Relaxed structures: WMoSe2Te2

In WMoSe2Te2, one W atom in 4 was replaced by V or Cr. All runs used one cell of 24 atoms, in which the atoms and the lattice relaxed.

V substituting for W in WMoSe2Te2 (P3m1), 1 in 4, relaxed in rev-vdW-DF2 (VASP):
{"group": "P3m1", "cell": {"a": 6.861, "c": 13.422}, "sites": [["Mo", "1c", "2/3", "1/3", 0.2327], ["Mo", "3d", 0.1667, 0.3334, 0.2331], ["Se", "1a", 0, 0, 0.1131], ["Se", "1c", "2/3", "1/3", 0.8879], ["Se", "3d", 0.0006, 0.5003, 0.1129], ["Se", "3d", 0.1634, 0.3267, 0.8841], ["Te", "1a", 0, 0, 0.3725], ["Te", "1c", "2/3", "1/3", 0.6279], ["Te", "3d", 0.1647, 0.3294, 0.6292], ["Te", "3d", 0.5001, 0.0001, 0.3725], ["V", "1a", 0, 0, 0.7672], ["W", "3d", 0.5003, 0.0007, 0.7679]]}

Cr substituting for W in WMoSe2Te2 (P3m1), 1 in 4, relaxed in rev-vdW-DF2 (VASP) (doubtful):
{"group": "P3m1", "cell": {"a": 6.824, "c": 13.549}, "sites": [["Cr", "1a", 0, 0, 0.7632], ["Mo", "1c", "2/3", "1/3", 0.2345], ["Mo", "3d", 0.1667, 0.3333, 0.2347], ["Se", "1a", 0, 0, 0.1149], ["Se", "1c", "2/3", "1/3", 0.8875], ["Se", "3d", 0.0004, 0.5002, 0.1146], ["Se", "3d", 0.1611, 0.3223, 0.8819], ["Te", "1a", 0, 0, 0.373], ["Te", "1c", "2/3", "1/3", 0.6267], ["Te", "3d", 0.1633, 0.3266, 0.6297], ["Te", "3d", 0.5, 0, 0.373], ["W", "3d", 0.5009, 0.0017, 0.7662]]}
